Crystal record: NaScCu2Cl6 (R-3)

This crystal was modelled from NaScAg2Cl6 (R3) by replacing Ag by Cu.

How was it computed?
We optimised the atoms and lattice with plane-wave HSE06, keeping the symmetry. For comparison we relaxed it with r2SCAN and the hybrid HSEsol+SOC.

Computing times, on virtual CPUs of a shared AMD EPYC server
Method | k-points | One run
HSE06 | 5×5×5 | 2.4 min on 4 CPUs
r2SCAN | 5×5×5 | 59 s on 1 CPU
HSEsol+SOC | 3×3×3 | 2.8 min on 4 CPUs
One run is the wall time to compute the 10-atom cell from scratch, at fixed geometry with those k-points, plus any analysis of its bands, orbitals and charges, which differs between methods. Semilocal runs correct the energies, forces and stresses of HSEsol+SOC for a coarse k-mesh, and a single run's time leaves them out.

An atom moved by 1.0 Å as the cell relaxed, so its bonds may not be those that it was built with. HSEsol is HSE06's screened hybrid on PBEsol in place of PBE.

What does the calculation predict?
Property | HSE06 | r2SCAN | HSEsol+SOC
Band gap (eV) | 3.65 | 2.07 | 3.63
Formation energy (eV/atom) | −1.580 | −1.618 | n/a
Volume per atom (Å³) | 23.69 | 22.75 | 22.50
Bulk modulus (GPa) | n/a | n/a | 25
Shear modulus (GPa) | n/a | n/a | 10
Debye temperature from elasticity (K) | n/a | n/a | 217

In HSE06 the gap is indirect.

What is known of its stability?
At 0 K, HSE06 finds no imaginary vibration at the zone centre.

Where are the atoms?
The crystal is trigonal (R-3). Its primitive cell in JSON:
{"lattice_angstrom": [[3.281, 1.8943, -6.3515], [0.0, -3.7886, -6.3515], [-3.281, 1.8943, -6.3515]], "species": ["Na", "Cl", "Cl", "Cl", "Cl", "Cl", "Cl", "Sc", "Cu", "Cu"], "fractional": [[0.003, 0.003, 0.003], [0.116, 0.7341, 0.428], [0.7341, 0.428, 0.116], [0.428, 0.116, 0.7341], [0.2719, 0.5781, 0.8901], [0.5781, 0.8901, 0.2719], [0.8901, 0.2719, 0.5781], [0.503, 0.503, 0.503], [0.7649, 0.7649, 0.7649], [0.2411, 0.2411, 0.2411]]}